Relaxed structures from a DFT study of Cr on Si's site in SiO2 (P3221)

They can include metastable forms and reference structures, such as a clean host or a free molecule. Learned potentials proposed many of the starting structures, and made any amorphous part.

A periodic cell (CrO108Si53, charge -1, atomic moments summing to 2.7 μB), relaxed in r2SCAN:
162
Lattice="7.3794 -4.2605 -10.8317 0 8.521 -10.8317 7.3794 4.2605 10.8317" pbc="T T T"
O 8.633 5.807 -17.461
O 5.746 3.59 -16.922
Si 6.275 2.195 -16.314
O 7.725 2.428 -15.656
O 7.728 6.193 -14.992
Si 8.717 1.974 -14.461
Si 6.242 6.317 -14.405
Si 11.124 6.315 -14.445
O 8.151 0.616 -13.795
O 5.764 4.896 -13.809
O 10.587 4.933 -13.814
O 8.741 3.128 -13.321
O 6.226 7.423 -13.222
O 11.232 7.384 -13.229
Si 4.81 4.268 -12.667
Si 9.665 4.278 -12.668
Si 7.211 0.001 -12.637
O 6.267 1.139 -11.989
O 3.855 5.401 -12.047
O 8.724 5.404 -11.996
O 8.149 -0.615 -11.479
O 5.724 3.655 -11.484
O 10.604 3.65 -11.505
O 3.204 7.85 -11.459
O 8.15 7.916 -11.465
O 13.141 7.886 -11.466
Si 11.14 2.275 -10.857
Si 6.219 2.269 -10.832
Si 3.743 6.468 -10.83
Si 8.67 6.525 -10.835
O 7.686 2.485 -10.204
O 5.2 6.724 -10.183
O 10.133 6.762 -10.198
O 5.21 1.807 -9.66
O 10.143 1.767 -9.688
O 2.763 5.84 -9.717
O 7.673 6.019 -9.67
O 12.604 6.001 -9.701
O 7.724 -2.429 -9.621
Si 1.286 6.024 -9.074
Si 6.274 -2.194 -8.962
Si 3.759 2.039 -8.996
Si 8.69 2.002 -9.035
Si 6.214 6.254 -9.02
Si 11.157 6.27 -9.049
O 3.201 9.033 -8.597
O 8.17 0.638 -8.356
O 10.639 4.894 -8.389
O 8.181 9.145 -8.381
O 13.126 9.192 -8.353
O 5.716 4.875 -8.35
O 8.756 3.138 -7.888
O 6.309 7.384 -7.872
O 11.25 7.404 -7.904
O 6.306 -1.078 -7.789
O 3.818 3.158 -7.834
O 1.254 6.973 -7.815
Si 7.21 0.106 -7.162
Si 4.732 4.325 -7.186
Si 9.704 4.263 -7.236
Cr 2.084 8.52 -7.22
Si 7.239 8.522 -7.221
Si 12.192 8.522 -7.222
O 13.686 5.341 -6.656
O 11.199 1.105 -6.61
O 6.236 1.294 -6.65
O 8.771 5.4 -6.583
O 3.806 5.498 -6.604
O 6.31 9.661 -6.57
O 11.25 9.639 -6.539
O 3.258 -0.633 -6.053
O 0.788 3.623 -6.087
O 10.638 3.618 -6.087
O 8.178 7.897 -6.059
O 5.629 3.727 -5.976
O 8.079 -0.322 -5.867
O 3.201 8.009 -5.843
Si 3.778 -2.008 -5.393
Si 8.666 -1.764 -5.37
Si 11.138 2.223 -5.446
Si 1.309 2.26 -5.408
Si 6.186 2.327 -5.403
Si 8.705 6.516 -5.417
Si 3.748 6.591 -5.394
O 2.763 2.494 -4.754
O 7.649 2.546 -4.755
O 12.588 2.456 -4.782
O 5.254 6.724 -4.793
O 10.175 6.746 -4.792
O 5.225 -1.74 -4.742
O 10.144 -1.582 -4.729
O 10.115 1.753 -4.286
O 12.639 5.968 -4.312
O 5.201 10.32 -4.258
O 5.212 1.746 -4.246
O 2.814 5.957 -4.206
O 7.718 6 -4.248
O 10.134 10.281 -4.243
Si 3.76 1.986 -3.586
Si 8.668 2.006 -3.621
Si 13.598 1.995 -3.61
Si 6.239 6.217 -3.633
Si 11.196 6.238 -3.645
Si 8.671 10.518 -3.607
O 8.143 0.634 -2.96
O 13.104 0.608 -2.958
O 5.723 4.834 -2.983
O 10.658 4.873 -2.974
O 8.152 9.127 -2.974
O 3.227 0.61 -2.938
O 13.646 3.125 -2.455
O 6.303 7.323 -2.455
O 11.286 7.367 -2.493
O 3.841 3.102 -2.421
O 8.788 3.117 -2.449
O 8.723 11.641 -2.447
Si 2.285 -0.015 -1.775
Si 7.208 0.03 -1.786
Si 12.188 -0.005 -1.776
Si 4.778 4.26 -1.805
Si 9.722 4.262 -1.805
Si 7.207 8.493 -1.824
O 6.302 1.199 -1.157
O 3.841 5.42 -1.19
O 8.788 5.407 -1.162
O 6.224 9.62 -1.221
O 1.362 1.136 -1.124
O 11.284 1.156 -1.119
O 10.656 3.65 -0.635
O 5.72 3.686 -0.624
O 8.139 7.889 -0.647
Si 1.337 2.287 0.018
Si 6.237 2.302 0.024
Si 11.194 2.284 0.034
Si 8.668 6.516 0.011
Si 6.24 10.726 -0.038
O 7.726 10.849 0.548
O 7.716 2.519 0.638
O 2.812 2.565 0.596
O 5.213 6.775 0.635
O 12.638 2.553 0.699
O 10.115 6.768 0.675
O 7.649 5.975 1.146
O 5.252 1.794 1.183
O 10.174 1.775 1.182
Si 3.746 1.93 1.784
Si 8.705 2.005 1.807
Si 6.186 6.194 1.793
O 8.079 8.842 2.255
O 5.631 4.793 2.365
O 10.64 4.904 2.477
O 3.806 3.024 2.993
O 8.771 3.123 2.97
O 6.235 7.227 3.039
Si 4.732 4.196 3.576
Si 9.704 4.26 3.624
Si 7.209 8.415 3.551
O 8.756 5.385 4.277
O 5.715 3.647 4.741
Si 6.214 2.269 5.411
O 7.673 2.502 6.06
O 7.685 6.038 6.594

A periodic cell (CrO108Si53, charge +1, atomic moments summing to 0.9 μB), relaxed in r2SCAN:
162
Lattice="7.3794 -4.2605 -10.8317 0 8.521 -10.8317 7.3794 4.2605 10.8317" pbc="T T T"
O 8.67 5.516 -17.484
O 5.717 3.645 -16.893
Si 6.228 2.256 -16.254
O 7.702 2.495 -15.627
O 7.677 6.023 -15.084
Si 8.673 1.99 -14.435
Si 11.154 6.248 -14.441
Si 6.206 6.261 -14.431
O 8.144 0.609 -13.806
O 5.693 4.876 -13.797
O 10.612 4.867 -13.817
O 8.744 3.114 -13.282
O 6.29 7.377 -13.27
O 11.2 7.376 -13.289
Si 7.203 0 -12.637
Si 4.756 4.257 -12.63
Si 9.68 4.26 -12.638
O 6.277 1.154 -12.002
O 3.82 5.407 -11.987
O 8.751 5.416 -12.008
O 8.141 -0.61 -11.467
O 10.618 3.648 -11.475
O 5.693 3.654 -11.462
O 3.228 7.914 -11.456
O 8.165 7.916 -11.472
O 13.071 7.906 -11.476
Si 8.672 -1.991 -10.839
Si 6.223 2.268 -10.83
Si 3.774 6.533 -10.834
Si 8.692 6.531 -10.836
Si 13.585 6.521 -10.842
O 7.69 2.503 -10.202
O 5.226 6.773 -10.187
O 10.155 6.761 -10.201
O 5.232 1.764 -9.656
O 10.149 1.757 -9.671
O 7.693 6.027 -9.668
O 12.609 6.017 -9.662
O 7.703 -2.497 -9.646
O 2.774 6.045 -9.639
Si 1.284 6.17 -9.073
Si 6.229 -2.256 -9.02
Si 3.766 1.993 -9.025
Si 8.688 2.005 -9.034
Si 6.235 6.26 -9.028
Si 11.144 6.257 -9.026
O 3.251 9.132 -8.463
O 8.159 0.62 -8.393
O 5.701 4.876 -8.396
O 10.621 4.872 -8.393
O 8.164 9.132 -8.393
O 13.098 9.137 -8.379
O 3.825 3.12 -7.861
O 8.748 3.115 -7.864
O 6.287 7.377 -7.858
O 11.215 7.374 -7.86
O 6.297 -1.143 -7.847
O 1.29 7.267 -7.79
Si 7.207 0.033 -7.23
Si 4.77 4.259 -7.233
Si 9.685 4.262 -7.225
Cr 2.269 8.521 -7.221
Si 7.234 8.521 -7.222
Si 12.147 8.521 -7.221
O 11.206 1.142 -6.583
O 6.275 1.179 -6.595
O 3.826 5.425 -6.602
O 8.753 5.414 -6.589
O 13.677 5.406 -6.597
O 6.287 9.666 -6.587
O 11.215 9.669 -6.583
O 10.621 3.649 -6.058
O 3.24 -0.611 -6.048
O 8.152 -0.553 -6.037
O 0.777 3.64 -6.049
O 5.685 3.669 -6.04
O 3.249 7.91 -5.977
O 8.161 7.909 -6.049
Si 3.765 -1.996 -5.416
Si 8.663 -1.91 -5.368
Si 1.309 2.255 -5.409
Si 6.222 2.281 -5.41
Si 11.145 2.268 -5.418
Si 3.802 6.456 -5.373
Si 8.702 6.526 -5.418
O 5.23 -1.757 -4.78
O 10.153 -1.785 -4.802
O 2.77 2.502 -4.772
O 7.687 2.509 -4.78
O 12.611 2.496 -4.786
O 5.253 6.739 -4.77
O 10.166 6.761 -4.787
O 10.147 1.759 -4.253
O 5.227 10.268 -4.257
O 5.23 1.766 -4.243
O 2.766 6.002 -4.239
O 7.715 6.015 -4.241
O 12.621 6.021 -4.245
O 10.155 10.279 -4.242
Si 3.768 1.995 -3.605
Si 8.687 2.002 -3.614
Si 13.603 1.992 -3.613
Si 6.262 6.241 -3.593
Si 11.153 6.254 -3.611
Si 8.692 10.511 -3.607
O 3.241 0.612 -2.966
O 8.163 0.607 -2.988
O 13.075 0.606 -2.98
O 5.71 4.861 -2.975
O 10.624 4.87 -2.975
O 8.167 9.126 -2.97
O 3.831 3.11 -2.435
O 8.752 3.111 -2.441
O 13.656 3.106 -2.442
O 6.302 7.364 -2.435
O 11.207 7.37 -2.442
O 8.75 11.627 -2.437
Si 2.299 0 -1.805
Si 7.234 0.004 -1.81
Si 12.136 0.004 -1.813
Si 4.768 4.26 -1.805
Si 9.689 4.26 -1.805
Si 7.233 8.518 -1.801
O 1.363 1.148 -1.163
O 6.303 1.159 -1.176
O 11.209 1.153 -1.171
O 3.831 5.411 -1.176
O 8.752 5.411 -1.17
O 6.292 9.667 -1.172
O 5.707 3.659 -0.633
O 10.623 3.65 -0.634
O 8.16 7.913 -0.621
Si 6.261 2.279 -0.017
Si 11.153 2.267 0
Si 3.768 6.525 -0.006
Si 8.687 6.519 0.004
O 2.765 2.516 0.628
O 7.715 2.504 0.63
O 12.622 2.498 0.634
O 5.23 6.755 0.632
O 10.147 6.762 0.643
O 7.677 11.019 0.643
O 5.252 1.78 1.159
O 10.167 1.759 1.176
O 7.687 6.011 1.17
Si 8.703 1.994 1.807
Si 3.802 2.064 1.762
Si 6.222 6.24 1.799
O 5.687 4.853 2.43
O 10.624 4.872 2.448
O 8.154 9.074 2.428
O 3.826 3.098 2.99
O 8.754 3.109 2.976
O 6.273 7.344 2.983
Si 4.77 4.263 3.621
Si 9.686 4.259 3.613
Si 7.207 8.488 3.62
O 8.748 5.406 4.251
O 5.699 3.645 4.785
Si 6.234 2.26 5.416
O 7.693 2.493 6.055
O 7.689 6.016 6.591

A periodic cell (CrO48Si23, charge +2), relaxed in HSE06:
72
Lattice="-4.9196 -8.521 0 -9.8392 0 0 0 0 -10.8317" pbc="T T T"
O -12.025 -6.035 -10.194
O -7.062 -6.021 -10.205
O -9.549 -1.768 -10.203
O -4.617 -1.73 -10.19
O -9.519 -6.737 -9.681
O -7.049 -2.485 -9.671
O -2.155 -2.495 -9.661
O -4.603 -6.788 -9.646
Si -10.947 -6.387 -9.094
Si -8.539 -2.373 -9.146
Si -6.079 -6.538 -9.039
Si -3.614 -2.241 -9.033
O -11.495 -7.857 -8.354
O -6.591 -7.912 -8.381
O -4.145 -3.629 -8.406
O -9.033 -3.647 -8.345
O -10.933 -5.383 -7.857
O -5.998 -5.421 -7.871
O -8.448 -1.137 -7.904
O -3.567 -1.135 -7.859
Si -5.069 -4.269 -7.268
Si -9.988 -4.252 -7.175
Cr -7.525 -0.001 -7.221
Si -2.617 0.001 -7.222
O -8.485 -7.383 -6.586
O -10.917 -3.099 -6.574
O -6.014 -3.139 -6.584
O -13.371 -7.389 -6.536
O -4.113 -4.877 -6.1
O -6.574 -0.665 -6.087
O -1.674 -0.61 -6.062
O -9.065 -4.891 -6.036
Si -8.532 -6.279 -5.41
Si -1.16 -1.984 -5.405
Si -3.619 -6.151 -5.299
Si -6.027 -2.134 -5.348
O -11.969 -6.037 -4.774
O -7.074 -6.027 -4.781
O -4.601 -1.784 -4.76
O -9.524 -1.735 -4.797
O -9.536 -6.791 -4.254
O -4.629 -6.753 -4.24
O -7.106 -2.487 -4.249
O -2.143 -2.501 -4.239
Si -10.967 -6.539 -3.577
Si -6.108 -6.523 -3.593
Si -8.574 -2.252 -3.596
Si -3.587 -2.274 -3.576
O -11.534 -7.92 -2.985
O -6.601 -7.916 -2.973
O -4.132 -3.667 -2.98
O -9.084 -3.641 -2.981
O -10.919 -5.422 -2.425
O -6.02 -5.398 -2.447
O -3.551 -1.153 -2.428
O -8.48 -1.144 -2.438
Si -12.464 -8.52 -1.806
Si -7.535 -8.52 -1.805
Si -9.997 -4.257 -1.803
Si -5.077 -4.262 -1.807
O -13.399 -7.373 -1.175
O -8.472 -7.364 -1.185
O -10.941 -3.12 -1.165
O -6 -3.097 -1.188
O -9.056 -4.853 -0.628
O -4.166 -4.878 -0.627
O -6.618 -0.6 -0.625
O -1.685 -0.604 -0.633
Si -3.654 -6.268 -0.015
Si -8.508 -6.246 -0.034
Si -6.048 -1.981 -0.035
Si -1.19 -1.997 -0.017

A periodic cell (CrO48Si23, charge +1, net moment 1 μB), relaxed in HSE06:
72
Lattice="-4.9196 -8.521 0 -9.8392 0 0 0 0 -10.8317" pbc="T T T"
O -12 -6.014 -10.197
O -7.063 -6.011 -10.191
O -9.547 -1.766 -10.178
O -4.627 -1.742 -10.181
O -4.604 -6.761 -9.655
O -9.518 -6.742 -9.675
O -2.163 -2.499 -9.676
O -7.072 -2.475 -9.648
Si -10.966 -6.464 -9.068
Si -8.552 -2.34 -9.068
Si -6.067 -6.512 -9.025
Si -3.613 -2.245 -9.032
O -11.511 -7.91 -8.441
O -6.576 -7.891 -8.372
O -9.06 -3.699 -8.4
O -4.131 -3.625 -8.384
O -5.994 -5.392 -7.862
O -3.543 -1.127 -7.872
O -10.935 -5.429 -7.843
O -8.526 -1.237 -7.793
Si -7.517 -8.519 -7.222
Si -9.991 -4.281 -7.206
Si -5.072 -4.238 -7.237
Cr -7.562 0 -7.221
O -8.462 -7.389 -6.574
O -13.448 -7.286 -6.65
O -10.912 -3.124 -6.586
O -6.017 -3.089 -6.601
O -9.055 -4.893 -6.054
O -1.661 -0.628 -6.069
O -4.144 -4.823 -6.042
O -6.595 -0.609 -5.997
Si -8.534 -6.275 -5.411
Si -3.635 -6.183 -5.375
Si -6.048 -2.056 -5.374
Si -10.988 -2.008 -5.418
O -11.994 -6.048 -4.796
O -7.084 -6.023 -4.765
O -9.525 -1.761 -4.788
O -4.601 -1.779 -4.766
O -9.548 -6.781 -4.263
O -4.629 -6.757 -4.266
O -2.145 -2.512 -4.256
O -7.082 -2.51 -4.246
Si -10.992 -6.53 -3.607
Si -6.087 -6.516 -3.601
Si -8.545 -2.261 -3.606
Si -3.591 -2.268 -3.595
O -11.528 -7.904 -2.971
O -6.582 -7.903 -2.965
O -9.062 -3.643 -2.975
O -4.129 -3.643 -2.958
O -10.929 -5.402 -2.461
O -8.471 -1.142 -2.451
O -6.002 -5.394 -2.45
O -3.53 -1.142 -2.448
Si -9.991 -4.264 -1.813
Si -5.07 -4.257 -1.798
Si -7.539 0 -1.806
Si -2.597 0 -1.805
O -13.39 -7.378 -1.162
O -8.452 -7.379 -1.164
O -10.922 -3.125 -1.162
O -6.008 -3.117 -1.153
O -9.053 -4.879 -0.651
O -4.144 -4.878 -0.634
O -6.611 -0.617 -0.637
O -1.666 -0.618 -0.642
Si -8.51 -6.254 -0.017
Si -3.625 -6.26 -0.005
Si -6.071 -1.992 -0.005
Si -1.167 -2.005 -0.009

A periodic cell (CrO48Si23, net moment 2 μB), relaxed in HSE06:
72
Lattice="-4.9196 -8.521 0 -9.8392 0 0 0 0 -10.8317" pbc="T T T"
Si -13.448 -6.253 -10.831
Si -6.088 -1.995 -10.817
O -11.981 -5.994 -10.216
O -7.056 -6 -10.174
O -9.536 -1.819 -10.219
O -4.633 -1.752 -10.177
O -9.515 -6.735 -9.68
O -4.598 -6.737 -9.654
O -7.087 -2.504 -9.656
O -2.171 -2.51 -9.691
Si -10.983 -6.527 -9.066
Si -6.052 -6.489 -9.006
Si -8.565 -2.34 -9.046
Si -3.614 -2.248 -9.03
O -11.489 -7.964 -8.52
O -6.567 -7.872 -8.368
O -9.082 -3.742 -8.444
O -4.131 -3.618 -8.362
O -10.943 -5.465 -7.852
O -3.519 -1.122 -7.883
O -5.992 -5.366 -7.848
O -8.601 -1.277 -7.825
Si -7.498 -8.519 -7.222
Si -9.998 -4.311 -7.24
Si -5.079 -4.208 -7.203
Cr -7.585 -0.001 -7.221
O -8.438 -7.394 -6.564
O -13.518 -7.239 -6.623
O -10.912 -3.151 -6.597
O -6.025 -3.052 -6.593
O -9.056 -4.902 -6.075
O -1.651 -0.647 -6.074
O -4.169 -4.778 -5.994
O -6.573 -0.556 -5.918
Si -8.536 -6.273 -5.413
Si -3.647 -6.182 -5.399
Si -10.974 -2.031 -5.437
Si -6.065 -1.994 -5.376
O -12.009 -6.019 -4.786
O -9.52 -1.785 -4.788
O -4.597 -1.786 -4.76
O -7.093 -6.014 -4.75
O -9.554 -6.773 -4.268
O -2.138 -2.522 -4.271
O -4.618 -6.707 -4.227
O -7.064 -2.53 -4.229
Si -11.008 -6.527 -3.626
Si -6.08 -6.495 -3.593
Si -8.528 -2.268 -3.612
Si -3.584 -2.272 -3.607
O -11.528 -7.896 -2.962
O -6.57 -7.886 -2.954
O -9.06 -3.643 -2.972
O -4.115 -3.636 -2.939
O -10.924 -5.409 -2.468
O -8.471 -1.138 -2.462
O -3.51 -1.137 -2.463
O -6.019 -5.374 -2.438
Si -9.989 -4.274 -1.818
Si -5.069 -4.247 -1.792
Si -7.541 0 -1.805
Si -2.583 0 -1.805
O -13.391 -7.381 -1.15
O -10.94 -3.147 -1.175
O -8.43 -7.382 -1.149
O -6.004 -3.111 -1.145
O -9.038 -4.885 -0.67
O -1.654 -0.636 -0.653
O -4.142 -4.878 -0.637
O -6.611 -0.625 -0.647
Si -8.503 -6.249 -0.004
Si -11 -2.028 -0.018

A periodic cell (CrO48Si23, charge -1, net moment 3 μB), relaxed in HSE06:
72
Lattice="-4.9196 -8.521 0 -9.8392 0 0 0 0 -10.8317" pbc="T T T"
Si -8.499 -6.26 -10.806
Si -13.429 -6.236 -10.818
Si -6.111 -2.008 -10.818
O -9.517 -1.938 -10.283
O -11.953 -5.994 -10.233
O -4.659 -1.74 -10.175
O -7.065 -5.979 -10.127
O -9.522 -6.792 -9.694
O -7.096 -2.641 -9.718
O -2.192 -2.517 -9.731
O -4.593 -6.645 -9.624
Si -11.014 -6.657 -9.072
Si -8.572 -2.471 -9.072
Si -6.036 -6.408 -8.956
Si -3.62 -2.227 -9.045
O -11.561 -8.077 -8.642
O -9.125 -3.908 -8.55
O -6.511 -7.807 -8.318
O -4.119 -3.576 -8.331
O -8.61 -1.477 -7.856
O -3.472 -1.075 -7.937
O -10.947 -5.6 -7.833
O -5.995 -5.276 -7.805
Si -10.007 -4.412 -7.294
Si -7.446 -8.52 -7.221
Cr -7.722 0 -7.221
Si -5.087 -4.108 -7.149
O -13.533 -7.044 -6.59
O -10.914 -3.241 -6.642
O -6.027 -2.919 -6.61
O -8.392 -7.441 -6.508
O -9.043 -4.944 -6.109
O -1.595 -0.713 -6.122
O -4.208 -4.614 -5.892
O -6.643 -0.443 -5.798
Si -10.957 -2.112 -5.488
Si -8.54 -6.292 -5.397
Si -3.655 -6.052 -5.372
Si -6.095 -1.864 -5.37
O -9.514 -1.878 -4.818
O -7.113 -6.004 -4.71
O -12.017 -5.884 -4.727
O -4.604 -1.73 -4.746
O -9.579 -6.782 -4.268
O -2.146 -2.545 -4.318
O -4.599 -6.585 -4.161
O -7.034 -2.529 -4.21
Si -11.031 -6.513 -3.625
Si -6.074 -6.452 -3.563
Si -8.509 -2.284 -3.625
Si -3.578 -2.262 -3.636
O -4.104 -3.629 -2.965
O -11.574 -7.867 -2.948
O -6.527 -7.869 -2.948
O -9.02 -3.651 -2.943
O -8.512 -1.119 -2.501
O -3.45 -1.14 -2.475
O -10.882 -5.44 -2.432
O -6.051 -5.345 -2.393
Si -9.967 -4.288 -1.806
Si -5.046 -4.232 -1.805
Si -7.583 0 -1.805
Si -2.537 0 -1.805
O -10.971 -3.174 -1.219
O -5.96 -3.077 -1.183
O -13.431 -7.399 -1.112
O -8.372 -7.38 -1.136
O -4.103 -4.869 -0.665
O -6.659 -0.654 -0.659
O -1.609 -0.651 -0.66
O -9.029 -4.894 -0.644
Si -10.993 -2.068 -0.047

A periodic cell (CrO48Si23, charge -2, net moment 4 μB), relaxed in HSE06:
72
Lattice="-4.9196 -8.521 0 -9.8392 0 0 0 0 -10.8317" pbc="T T T"
Si -13.406 -6.263 -10.789
Si -6.135 -1.955 -10.719
O -9.502 -2.101 -10.473
O -11.921 -6.06 -10.226
O -7.014 -5.943 -10.203
O -4.651 -1.705 -10.144
O -2.198 -2.545 -9.776
O -9.434 -6.704 -9.687
O -4.577 -6.636 -9.595
O -7.134 -2.488 -9.585
Si -10.938 -6.715 -9.073
Si -8.682 -2.325 -9.077
Si -6.043 -6.401 -8.98
Si -3.602 -2.23 -9.042
O -11.331 -8.168 -8.678
O -9.115 -3.788 -8.478
O -6.559 -7.79 -8.367
O -4.121 -3.58 -8.345
O -9.013 -1.17 -8.094
O -10.915 -5.599 -7.865
O -6.04 -5.248 -7.85
O -3.417 -1.106 -7.919
Si -10.009 -4.402 -7.29
Si -5.089 -4.128 -7.162
Cr -7.694 -0.01 -7.215
Si -2.489 -0.004 -7.218
O -10.953 -3.278 -6.602
O -5.989 -2.933 -6.573
O -8.33 -7.424 -6.507
O -13.933 -7.378 -6.33
O -9.037 -4.947 -6.109
O -1.627 -0.737 -6.08
O -4.188 -4.753 -5.985
O -6.398 -0.36 -5.763
Si -10.95 -2.128 -5.471
Si -8.515 -6.288 -5.397
Si -3.759 -6.209 -5.367
Si -6.006 -1.814 -5.368
O -12.049 -6.046 -4.863
O -9.483 -1.9 -4.855
O -4.501 -1.827 -4.757
O -7.111 -5.962 -4.668
O -9.561 -6.801 -4.288
O -2.08 -2.585 -4.246
O -6.988 -2.464 -4.211
O -4.579 -6.406 -3.967
Si -11.05 -6.556 -3.72
Si -8.474 -2.255 -3.654
Si -3.531 -2.303 -3.595
Si -6.092 -6.378 -3.487
O -8.991 -3.619 -2.963
O -11.554 -7.855 -2.92
O -6.52 -7.827 -2.924
O -4.128 -3.608 -2.868
O -10.91 -5.396 -2.599
O -8.521 -1.087 -2.532
O -3.434 -1.131 -2.482
O -6.136 -5.286 -2.298
Si -9.997 -4.288 -1.897
Si -12.505 -8.515 -1.806
Si -7.449 -8.516 -1.807
Si -5.073 -4.219 -1.712
O -11.057 -3.215 -1.315
O -13.446 -7.416 -1.094
O -8.371 -7.388 -1.138
O -5.979 -3.097 -1.024
O -9.069 -4.914 -0.737
O -6.657 -0.655 -0.674
O -1.604 -0.676 -0.681
O -4.084 -4.891 -0.632
Si -11.015 -2.127 -0.121
Si -8.467 -6.222 -0.018

A periodic cell (CrO48Si23, charge +2), relaxed in DD-RSH-CAM:
72
Lattice="-4.9196 -8.521 0 -9.8392 0 0 0 0 -10.8317" pbc="T T T"
O -7.13 -6.037 -10.151
O -12.09 -6.054 -10.133
O -9.613 -1.781 -10.143
O -4.679 -1.746 -10.137
O -4.671 -6.775 -9.702
O -9.585 -6.728 -9.736
O -7.11 -2.467 -9.717
O -2.218 -2.48 -9.713
Si -10.963 -6.359 -9.099
Si -8.556 -2.342 -9.138
Si -6.098 -6.512 -9.038
Si -3.63 -2.216 -9.033
O -4.126 -3.569 -8.352
O -6.576 -7.85 -8.328
O -11.474 -7.799 -8.295
O -9.013 -3.572 -8.286
O -5.96 -5.372 -7.927
O -10.881 -5.332 -7.912
O -8.399 -1.077 -7.948
O -3.525 -1.089 -7.91
Si -5.036 -4.273 -7.27
Si -9.955 -4.248 -7.174
Cr -7.483 -0.002 -7.221
Si -2.589 0.001 -7.222
O -13.32 -7.449 -6.49
O -8.443 -7.429 -6.534
O -5.962 -3.191 -6.529
O -10.878 -3.147 -6.518
O -4.093 -4.953 -6.161
O -9.045 -4.95 -6.09
O -6.553 -0.722 -6.146
O -1.658 -0.671 -6.116
Si -8.549 -6.304 -5.41
Si -1.178 -2.009 -5.405
Si -3.637 -6.182 -5.306
Si -6.044 -2.163 -5.343
O -12.029 -6.055 -4.727
O -7.137 -6.042 -4.729
O -4.666 -1.794 -4.705
O -9.591 -1.746 -4.741
O -9.598 -6.775 -4.307
O -4.693 -6.739 -4.299
O -7.171 -2.467 -4.31
O -2.21 -2.485 -4.293
Si -10.982 -6.511 -3.582
Si -6.121 -6.496 -3.594
Si -8.589 -2.223 -3.596
Si -3.605 -2.245 -3.576
O -11.514 -7.857 -2.931
O -6.582 -7.853 -2.92
O -9.064 -3.578 -2.929
O -4.116 -3.604 -2.927
O -10.876 -5.374 -2.483
O -5.972 -5.351 -2.503
O -8.433 -1.097 -2.49
O -3.509 -1.105 -2.479
Si -12.431 -8.52 -1.806
Si -7.504 -8.52 -1.805
Si -9.966 -4.257 -1.805
Si -5.045 -4.263 -1.806
O -13.351 -7.419 -1.123
O -8.43 -7.413 -1.133
O -10.892 -3.167 -1.109
O -5.955 -3.145 -1.129
O -9.039 -4.916 -0.681
O -4.147 -4.941 -0.68
O -6.597 -0.663 -0.679
O -1.666 -0.667 -0.687
Si -8.526 -6.275 -0.035
Si -3.669 -6.296 -0.014
Si -6.063 -2.009 -0.029
Si -1.203 -2.024 -0.016

A periodic cell (CrO48Si23, charge +1, net moment 1 μB), relaxed in DD-RSH-CAM:
72
Lattice="-4.9196 -8.521 0 -9.8392 0 0 0 0 -10.8317" pbc="T T T"
O -12.065 -6.021 -10.15
O -7.128 -6.029 -10.134
O -9.609 -1.786 -10.125
O -4.688 -1.756 -10.13
O -9.586 -6.728 -9.732
O -4.666 -6.747 -9.707
O -7.129 -2.464 -9.702
O -2.226 -2.484 -9.729
Si -10.987 -6.431 -9.076
Si -8.566 -2.32 -9.07
Si -6.082 -6.487 -9.025
Si -3.629 -2.216 -9.033
O -11.503 -7.831 -8.38
O -6.558 -7.828 -8.317
O -9.04 -3.64 -8.348
O -4.113 -3.56 -8.333
O -10.896 -5.377 -7.898
O -5.947 -5.346 -7.915
O -8.481 -1.187 -7.855
O -3.498 -1.078 -7.927
Si -7.486 -8.52 -7.222
Si -9.959 -4.283 -7.205
Si -5.04 -4.237 -7.238
Cr -7.535 0 -7.221
O -13.403 -7.337 -6.587
O -8.416 -7.438 -6.519
O -10.865 -3.17 -6.532
O -5.977 -3.142 -6.546
O -9.037 -4.958 -6.107
O -4.123 -4.883 -6.096
O -6.586 -0.688 -6.059
O -1.642 -0.691 -6.124
Si -8.549 -6.303 -5.409
Si -3.648 -6.203 -5.373
Si -6.069 -2.09 -5.366
Si -11.002 -2.033 -5.419
O -12.051 -6.059 -4.741
O -7.148 -6.037 -4.712
O -9.587 -1.774 -4.735
O -4.669 -1.793 -4.709
O -9.609 -6.766 -4.314
O -4.691 -6.736 -4.318
O -7.147 -2.502 -4.293
O -2.21 -2.494 -4.311
Si -11.005 -6.502 -3.606
Si -6.102 -6.487 -3.601
Si -8.563 -2.236 -3.603
Si -3.606 -2.239 -3.596
O -11.509 -7.842 -2.918
O -6.56 -7.839 -2.911
O -9.046 -3.582 -2.919
O -4.109 -3.579 -2.906
O -10.884 -5.356 -2.511
O -5.957 -5.344 -2.506
O -8.425 -1.094 -2.504
O -3.484 -1.093 -2.503
Si -9.96 -4.267 -1.81
Si -5.039 -4.254 -1.801
Si -7.507 0 -1.806
Si -2.562 0 -1.805
O -13.344 -7.425 -1.108
O -8.404 -7.429 -1.109
O -10.876 -3.175 -1.105
O -5.963 -3.163 -1.102
O -9.033 -4.944 -0.704
O -4.128 -4.939 -0.69
O -6.591 -0.68 -0.691
O -1.643 -0.682 -0.698
Si -8.526 -6.283 -0.015
Si -3.643 -6.285 -0.008
Si -6.084 -2.019 -0.006
Si -1.182 -2.034 -0.009
